Relaxed structures: CaTiO3

Hydrostatic pressure was applied to CaTiO3. The atoms and the lattice relaxed at each pressure.

CaTiO3 (Pm-3m), at 1.5 GPa, relaxed in PBEsol (GPAW):
{"group": "Pm-3m", "cell": {"a": 3.839}, "sites": [["Ca", "1a", 0, 0, 0], ["O", "3c", 0, 0.5, 0.5], ["Ti", "1b", 0.5, 0.5, 0.5]]}

CaTiO3 (Pm-3m), at 3 GPa, relaxed in PBEsol (GPAW):
{"group": "Pm-3m", "cell": {"a": 3.829}, "sites": [["Ca", "1a", 0, 0, 0], ["O", "3c", 0, 0.5, 0.5], ["Ti", "1b", 0.5, 0.5, 0.5]]}

CaTiO3 (Pm-3m), at 6 GPa, relaxed in PBEsol (GPAW):
{"group": "Pm-3m", "cell": {"a": 3.811}, "sites": [["Ca", "1a", 0, 0, 0], ["O", "3c", 0, 0.5, 0.5], ["Ti", "1b", 0.5, 0.5, 0.5]]}
